Relaxed structures: B2Te5

In B2Te5, one B atom in 8 was replaced by Si, Zn or Ge. All runs used one cell of 28 atoms, in which the atoms and the lattice relaxed.

Si substituting for B in B2Te5 (I4/m), 1 in 8, relaxed in PBE:
{"group": "I-4", "cell": {"a": 11.312, "c": 12.463}, "sites": [["B", "2b", 0, 0, 0.5], ["B", "2c", 0, 0.5, 0.25], ["B", "2d", 0, 0.5, 0.75], ["B", "4e", 0, 0, 0.2544], ["B", "4f", 0, 0.5, 0.5008], ["Si", "2a", 0, 0, 0], ["Te", "8g", 0.0008, 0.6491, 0.8747], ["Te", "8g", 0.0049, 0.649, 0.3751], ["Te", "8g", 0.005, 0.1507, 0.6223], ["Te", "8g", 0.0059, 0.1619, 0.1436], ["Te", "8g", 0.2441, 0.7534, 0.6254]]}

Zn substituting for B in B2Te5 (I4/m), 1 in 8, relaxed in PBE:
{"group": "I-4", "cell": {"a": 11.207, "c": 12.596}, "sites": [["B", "2b", 0, 0, 0.5], ["B", "2c", 0, 0.5, 0.25], ["B", "2d", 0, 0.5, 0.75], ["B", "4e", 0, 0, 0.257], ["B", "4f", 0, 0.5, 0.5011], ["Te", "8g", 0.0032, 0.6489, 0.3755], ["Te", "8g", 0.0046, 0.6499, 0.8745], ["Te", "8g", 0.0059, 0.1641, 0.1487], ["Te", "8g", 0.006, 0.1516, 0.6207], ["Te", "8g", 0.2474, 0.2483, 0.8725], ["Zn", "2a", 0, 0, 0]]}

Ge substituting for B in B2Te5 (I4/m), 1 in 8, spin-polarized, relaxed in PBE:
{"group": "I-4", "cell": {"a": 11.328, "c": 12.581}, "sites": [["B", "2b", 0, 0, 0.5], ["B", "2c", 0, 0.5, 0.25], ["B", "2d", 0, 0.5, 0.75], ["B", "4e", 0, 0, 0.2568], ["B", "4f", 0, 0.5, 0.5013], ["Ge", "2a", 0, 0, 0], ["Te", "8g", 0.0001, 0.6486, 0.8744], ["Te", "8g", 0.0018, 0.6481, 0.3755], ["Te", "8g", 0.0031, 0.1509, 0.6205], ["Te", "8g", 0.0036, 0.1664, 0.1533], ["Te", "8g", 0.2463, 0.7513, 0.6268]]}
